Relaxed structures: TiSi3C4

Films of TiSi3C4 with (010) faces were cut to different thicknesses. Each has the bulk's composition, and bare surfaces. Indices refer to the conventional cell of the ordered crystal (Cm). The in-plane lattice was held at the bulk's, and all atoms relaxed.

TiSi3C4 (Cm), relaxed in HSE06:
{"group": "Cm", "cell": {"a": 11.553, "b": 3.136, "c": 5.487, "beta": 118.26}, "sites": [["C", "2a", 0.0621, 0, 0.7441], ["C", "2a", 0.0683, 0.5, 0.2168], ["C", "2a", 0.305, 0.5, 0.1372], ["C", "2a", 0.3102, 0, 0.6464], ["Si", "2a", 0.2483, 0, 0.9181], ["Si", "2a", 0.2519, 0.5, 0.4167], ["Si", "2a", 0.4997, 0, 0.8338], ["Ti", "2a", 0.0045, 0, 0.3367]]}

TiSi3C4 (Cm), relaxed in PBEsol:
{"group": "Cm", "cell": {"a": 11.548, "b": 3.136, "c": 5.494, "beta": 118.25}, "sites": [["C", "2a", 0.1901, 0.5, 0.3537], ["C", "2a", 0.1949, 0, 0.8625], ["C", "2a", 0.4319, 0, 0.7843], ["C", "2a", 0.4377, 0.5, 0.2553], ["Si", "2a", 0.0007, 0.5, 0.1673], ["Si", "2a", 0.2481, 0, 0.5831], ["Si", "2a", 0.2513, 0.5, 0.0814], ["Ti", "2a", 0.4953, 0.5, 0.6624]]}

TiSi3C4 (Cm), relaxed in r2SCAN:
{"group": "Cm", "cell": {"a": 11.587, "b": 3.141, "c": 5.495, "beta": 118.22}, "sites": [["C", "2a", 0.1897, 0.5, 0.3537], ["C", "2a", 0.1953, 0, 0.8632], ["C", "2a", 0.4313, 0, 0.7835], ["C", "2a", 0.4375, 0.5, 0.2546], ["Si", "2a", 0.0004, 0.5, 0.1664], ["Si", "2a", 0.2483, 0, 0.5836], ["Si", "2a", 0.2517, 0.5, 0.0818], ["Ti", "2a", 0.4957, 0.5, 0.6632]]}

TiSi3C4 (Cm), relaxed in r2SCAN+D3(BJ)-ATM:
{"group": "Cm", "cell": {"a": 11.556, "b": 3.133, "c": 5.482, "beta": 118.22}, "sites": [["C", "2a", 0.0624, 0, 0.7455], ["C", "2a", 0.0687, 0.5, 0.2164], ["C", "2a", 0.3047, 0.5, 0.1368], ["C", "2a", 0.3102, 0, 0.6463], ["Si", "2a", 0.2483, 0, 0.9182], ["Si", "2a", 0.2518, 0.5, 0.4164], ["Si", "2a", 0.4995, 0, 0.8335], ["Ti", "2a", 0.0044, 0, 0.3369]]}

The (010) surface of TiSi3C4 (Cm), 4.7 Å film, relaxed in HSE06:
24
Lattice="10.176 0.0067 0 -0.0118 5.4878 0 0 0 16.1358" pbc="T T F"
C 9.437 0.854 6.411
Ti 5.001 4.567 6.369
C 4.446 0.952 6.545
C 1.882 4.642 6.562
C 6.889 4.598 6.574
Si 7.703 0.692 6.727
Si 2.701 0.76 6.747
Si 0.116 4.801 6.705
Ti 10.071 1.849 8.068
C 1.966 1.877 8.068
Si 5.084 1.853 8.068
C 7.015 1.861 8.068
C 4.425 3.616 8.068
Si 2.555 3.675 8.068
Si 7.557 3.694 8.068
C 9.489 3.778 8.068
Si 7.703 0.692 9.409
Si 2.701 0.76 9.389
Si 0.116 4.801 9.431
C 4.446 0.952 9.591
C 1.882 4.642 9.574
C 6.889 4.598 9.562
C 9.437 0.854 9.725
Ti 5.001 4.567 9.767

The (010) surface of TiSi3C4 (Cm), 4.7 Å film, relaxed in PBEsol:
24
Lattice="10.1727 0 0 -0.0154 5.4943 0 0 0 16.1358" pbc="T T F"
C 9.433 0.849 6.4
Ti 4.978 4.564 6.361
C 4.459 0.96 6.54
C 1.888 4.645 6.556
C 6.876 4.587 6.574
Si 7.69 0.687 6.721
Si 2.703 0.768 6.744
Si 0.112 4.8 6.703
Ti 10.067 1.833 8.068
C 1.967 1.886 8.068
Si 5.089 1.862 8.068
C 7.013 1.859 8.068
C 4.426 3.628 8.068
Si 2.554 3.686 8.068
Si 7.555 3.691 8.068
C 9.483 3.766 8.068
Si 7.69 0.687 9.415
Si 2.703 0.768 9.392
Si 0.112 4.8 9.433
C 4.459 0.96 9.595
C 1.888 4.645 9.58
C 6.876 4.587 9.562
C 9.433 0.849 9.736
Ti 4.978 4.564 9.775

The (010) surface of TiSi3C4 (Cm), 4.7 Å film, relaxed in r2SCAN:
24
Lattice="10.2089 0.0062 0 -0.0121 5.4938 0 0 0 16.1358" pbc="T T F"
C 9.462 0.848 6.403
Ti 5.014 4.565 6.359
C 4.46 0.958 6.545
C 6.914 4.597 6.577
C 1.888 4.656 6.567
Si 7.724 0.693 6.717
Si 2.71 0.772 6.739
Si 0.115 4.799 6.697
Ti 10.111 1.845 8.068
C 1.978 1.886 8.068
Si 5.104 1.86 8.068
C 7.036 1.861 8.068
C 4.435 3.62 8.068
Si 2.567 3.683 8.068
Si 7.589 3.694 8.068
C 9.52 3.778 8.068
Si 7.724 0.693 9.419
Si 2.71 0.772 9.397
Si 0.115 4.799 9.439
C 4.46 0.958 9.591
C 6.914 4.597 9.559
C 1.888 4.656 9.568
C 9.462 0.848 9.733
Ti 5.014 4.565 9.777

The (010) surface of TiSi3C4 (Cm), 4.7 Å film, relaxed in r2SCAN+D3(BJ)-ATM:
24
Lattice="10.1793 0.0045 0 -0.0129 5.4792 0 0 0 16.1358" pbc="T T F"
C 9.436 0.846 6.4
Ti 4.993 4.55 6.356
C 4.45 0.961 6.542
C 1.886 4.64 6.564
C 6.892 4.579 6.575
Si 7.699 0.689 6.716
Si 2.701 0.772 6.738
Si 0.114 4.785 6.695
Ti 10.079 1.838 8.068
C 1.972 1.88 8.068
Si 5.09 1.856 8.068
C 7.017 1.852 8.068
C 4.424 3.613 8.068
Si 2.559 3.673 8.068
Si 7.564 3.682 8.068
C 9.492 3.768 8.068
Si 7.699 0.689 9.42
Si 2.701 0.772 9.398
Si 0.114 4.785 9.44
C 4.45 0.961 9.594
C 1.886 4.64 9.571
C 6.892 4.579 9.561
C 9.436 0.846 9.736
Ti 4.993 4.55 9.78

The (010) surface of TiSi3C4 (Cm), 6.3 Å film, relaxed in HSE06:
32
Lattice="10.176 0.0067 0 -0.0118 5.4878 0 0 0 17.7037" pbc="T T F"
C 9.436 0.855 6.415
Ti 4.996 4.539 6.354
C 4.447 0.896 6.596
C 1.87 4.645 6.614
C 6.868 4.636 6.628
Si 2.705 0.737 6.833
Si 7.714 0.712 6.789
Si 0.106 4.818 6.754
Si 5.096 1.843 8.036
Ti 10.104 1.864 8.01
Si 2.552 3.642 8.025
C 4.418 3.584 8.03
Si 7.599 3.687 8.018
C 9.498 3.776 8.035
C 1.971 1.857 8.063
C 7.02 1.868 8.06
C 1.926 4.608 9.643
C 7.053 4.604 9.641
C 9.512 0.843 9.674
Si 2.517 0.939 9.686
Si 7.646 0.902 9.679
C 4.416 1.029 9.668
Si 0.002 4.583 9.668
Ti 5.01 4.605 9.694
Si 5.2 2.077 10.949
Si 2.62 3.453 10.914
Si 7.787 3.484 10.871
C 1.786 1.889 11.076
C 6.964 1.905 11.09
C 9.529 3.643 11.108
C 4.342 3.596 11.289
Ti 10.09 1.798 11.35

The (010) surface of TiSi3C4 (Cm), 6.3 Å film, relaxed in PBEsol:
32
Lattice="10.1727 0 0 -0.0154 5.4943 0 0 0 17.7037" pbc="T T F"
C 9.434 0.857 6.398
Ti 4.971 4.53 6.354
C 4.459 0.898 6.592
C 1.876 4.644 6.602
C 6.853 4.631 6.632
Si 0.103 4.823 6.746
Si 2.707 0.742 6.825
Si 7.703 0.71 6.781
Si 5.099 1.843 8.042
Ti 10.098 1.858 8.007
Si 2.548 3.647 8.027
C 4.415 3.585 8.036
Si 7.596 3.686 8.02
C 9.494 3.775 8.038
C 1.97 1.858 8.065
C 7.019 1.867 8.067
C 1.925 4.614 9.637
C 7.048 4.605 9.639
C 9.51 0.838 9.668
Si 2.518 0.939 9.684
Si 7.642 0.9 9.677
C 4.415 1.028 9.666
Si 0.005 4.59 9.662
Ti 5.004 4.605 9.696
Si 2.609 3.458 10.923
Si 7.786 3.489 10.879
Si 5.197 2.076 10.958
C 1.774 1.883 11.072
C 6.97 1.897 11.101
C 9.538 3.645 11.112
C 4.34 3.604 11.305
Ti 10.065 1.783 11.35

The (010) surface of TiSi3C4 (Cm), 6.3 Å film, relaxed in r2SCAN:
32
Lattice="10.2089 0.0062 0 -0.0121 5.4938 0 0 0 17.7037" pbc="T T F"
Ti 5.008 4.538 6.345
C 9.463 0.848 6.401
C 4.457 0.902 6.591
C 6.893 4.639 6.627
C 1.874 4.656 6.622
Si 0.103 4.815 6.742
Si 2.711 0.748 6.822
Si 7.735 0.717 6.77
Si 5.115 1.846 8.031
Ti 10.142 1.862 8.004
Si 2.562 3.647 8.027
C 4.428 3.585 8.028
Si 7.631 3.69 8.012
C 9.53 3.78 8.038
C 1.983 1.861 8.066
C 7.043 1.87 8.054
C 7.082 4.611 9.637
C 9.539 0.842 9.675
Si 2.532 0.94 9.692
Si 7.673 0.903 9.676
C 4.432 1.03 9.666
Si 0.004 4.59 9.673
C 1.932 4.614 9.65
Ti 5.032 4.606 9.7
Si 2.625 3.461 10.934
Si 7.809 3.498 10.881
Si 5.214 2.072 10.962
C 1.795 1.889 11.077
C 6.985 1.912 11.081
C 9.556 3.652 11.112
C 4.352 3.592 11.302
Ti 10.118 1.794 11.359

The (010) surface of TiSi3C4 (Cm), 6.3 Å film, relaxed in r2SCAN+D3(BJ)-ATM:
32
Lattice="10.1793 0.0045 0 -0.0129 5.4792 0 0 0 17.7037" pbc="T T F"
Ti 4.987 4.522 6.347
C 9.436 0.847 6.396
C 4.447 0.904 6.589
C 1.872 4.639 6.619
C 6.871 4.621 6.625
Si 0.103 4.801 6.74
Si 2.703 0.747 6.823
Si 7.711 0.713 6.769
Si 5.101 1.841 8.033
Ti 10.111 1.856 8.002
Si 2.554 3.637 8.03
C 4.416 3.577 8.033
Si 7.606 3.679 8.013
C 9.502 3.771 8.039
C 1.977 1.854 8.069
C 7.024 1.862 8.056
C 1.928 4.6 9.647
C 7.06 4.596 9.635
C 9.512 0.84 9.671
Si 2.523 0.937 9.691
Si 7.65 0.9 9.674
C 4.419 1.029 9.665
Si 0.005 4.579 9.671
Ti 5.015 4.594 9.702
Si 2.615 3.451 10.935
Si 7.786 3.489 10.881
Si 5.199 2.064 10.964
C 1.788 1.879 11.079
C 6.968 1.901 11.085
C 9.531 3.646 11.115
C 4.34 3.584 11.308
Ti 10.083 1.785 11.357

The (010) surface of TiSi3C4 (Cm), 7.8 Å film, relaxed in HSE06:
40
Lattice="10.176 0.0067 0 -0.0118 5.4878 0 0 0 19.2716" pbc="T T F"
Ti 4.994 4.543 6.34
C 9.412 0.824 6.389
C 4.444 0.906 6.584
C 6.861 4.613 6.642
C 1.858 4.653 6.618
Si 0.099 4.8 6.747
Si 2.705 0.743 6.824
Si 7.695 0.693 6.791
Si 5.089 1.851 8.041
Ti 10.108 1.85 7.958
C 4.412 3.591 8.007
C 1.972 1.87 8.072
C 7.016 1.863 8.074
Si 2.549 3.664 8.053
Si 7.6 3.68 8.055
C 9.503 3.756 8.052
Si 2.573 0.946 9.636
Si 7.64 0.893 9.636
C 9.522 0.862 9.636
C 4.466 1.052 9.636
Si 0.006 4.592 9.636
C 1.952 4.59 9.636
Ti 5.039 4.598 9.636
C 7.079 4.562 9.636
C 1.972 1.87 11.199
Si 5.089 1.851 11.231
C 7.016 1.863 11.198
Si 2.549 3.664 11.218
Si 7.6 3.68 11.217
C 9.503 3.756 11.219
Ti 10.108 1.85 11.314
C 4.412 3.591 11.265
Si 2.705 0.743 12.448
Si 7.695 0.693 12.481
Si 0.099 4.8 12.525
C 6.861 4.613 12.629
C 4.444 0.906 12.687
C 1.858 4.653 12.653
C 9.412 0.824 12.883
Ti 4.994 4.543 12.932

The (010) surface of TiSi3C4 (Cm), 7.8 Å film, relaxed in PBEsol:
40
Lattice="10.1727 0 0 -0.0154 5.4943 0 0 0 19.2716" pbc="T T F"
Ti 4.968 4.538 6.339
C 9.409 0.821 6.374
C 4.454 0.912 6.58
C 6.845 4.607 6.646
C 1.865 4.652 6.608
Si 0.097 4.803 6.739
Si 2.704 0.749 6.818
Si 7.684 0.69 6.782
Ti 10.1 1.84 7.959
Si 5.093 1.855 8.044
C 4.408 3.596 8.013
C 1.969 1.873 8.075
C 7.015 1.862 8.077
Si 2.544 3.669 8.055
Si 7.599 3.678 8.054
C 9.5 3.751 8.053
C 9.522 0.849 9.636
Si 2.57 0.944 9.636
Si 7.64 0.887 9.636
C 4.464 1.055 9.636
Si 0.006 4.591 9.636
C 1.948 4.597 9.636
Ti 5.039 4.606 9.636
C 7.079 4.561 9.636
C 1.969 1.873 11.197
Si 5.093 1.855 11.228
C 7.015 1.862 11.194
Si 2.544 3.669 11.216
Si 7.599 3.678 11.218
C 9.5 3.751 11.219
Ti 10.1 1.84 11.312
C 4.408 3.596 11.259
Si 2.704 0.749 12.454
Si 7.684 0.69 12.489
Si 0.097 4.803 12.532
C 6.845 4.607 12.626
C 4.454 0.912 12.692
C 1.865 4.652 12.663
C 9.409 0.821 12.897
Ti 4.968 4.538 12.932

The (010) surface of TiSi3C4 (Cm), 7.8 Å film, relaxed in r2SCAN:
40
Lattice="10.2089 0.0062 0 -0.0121 5.4938 0 0 0 19.2716" pbc="T T F"
Ti 5.006 4.542 6.329
C 9.436 0.819 6.375
C 4.455 0.911 6.581
C 6.885 4.615 6.643
C 1.861 4.665 6.622
Si 0.096 4.799 6.731
Si 7.715 0.697 6.773
Si 2.71 0.754 6.81
Ti 10.145 1.848 7.953
Si 5.109 1.854 8.037
C 4.421 3.592 8.002
C 1.984 1.875 8.073
C 7.039 1.863 8.071
Si 2.558 3.67 8.051
Si 7.63 3.682 8.051
C 9.534 3.761 8.051
Si 2.586 0.949 9.636
Si 7.669 0.89 9.636
C 9.549 0.857 9.636
C 4.481 1.056 9.636
Si 0.009 4.595 9.636
C 1.96 4.597 9.636
Ti 5.06 4.6 9.636
C 7.109 4.563 9.636
C 1.984 1.875 11.199
Si 5.109 1.854 11.234
C 7.039 1.863 11.201
Si 2.558 3.67 11.221
Si 7.63 3.682 11.22
C 9.534 3.761 11.221
Ti 10.145 1.848 11.319
C 4.421 3.592 11.269
Si 7.715 0.697 12.498
Si 2.71 0.754 12.462
Si 0.096 4.799 12.54
C 6.885 4.615 12.628
C 1.861 4.665 12.65
C 4.455 0.911 12.69
C 9.436 0.819 12.896
Ti 5.006 4.542 12.942

The (010) surface of TiSi3C4 (Cm), 7.8 Å film, relaxed in r2SCAN+D3(BJ)-ATM:
40
Lattice="10.1793 0.0045 0 -0.0129 5.4792 0 0 0 19.2716" pbc="T T F"
Ti 4.986 4.526 6.331
C 9.411 0.818 6.373
C 4.445 0.913 6.58
C 1.859 4.648 6.62
C 6.864 4.598 6.644
Si 0.095 4.785 6.732
Si 7.691 0.693 6.775
Si 2.702 0.753 6.812
Si 5.094 1.849 8.041
Ti 10.113 1.842 7.956
C 4.408 3.583 8.006
C 1.977 1.869 8.076
C 7.019 1.856 8.075
Si 2.55 3.66 8.054
Si 7.607 3.67 8.054
C 9.506 3.751 8.053
Si 2.577 0.946 9.636
Si 7.646 0.887 9.636
C 9.522 0.854 9.636
C 4.467 1.054 9.636
C 7.087 4.549 9.636
Si 0.008 4.583 9.636
C 1.953 4.585 9.636
Ti 5.044 4.588 9.636
Si 5.094 1.849 11.231
C 1.977 1.869 11.196
C 7.019 1.856 11.197
Si 2.55 3.66 11.217
Si 7.607 3.67 11.218
C 9.506 3.751 11.218
Ti 10.113 1.842 11.316
C 4.408 3.583 11.265
Si 7.691 0.693 12.497
Si 2.702 0.753 12.46
Si 0.095 4.785 12.54
C 6.864 4.598 12.628
C 4.445 0.913 12.691
C 1.859 4.648 12.652
C 9.411 0.818 12.898
Ti 4.986 4.526 12.94
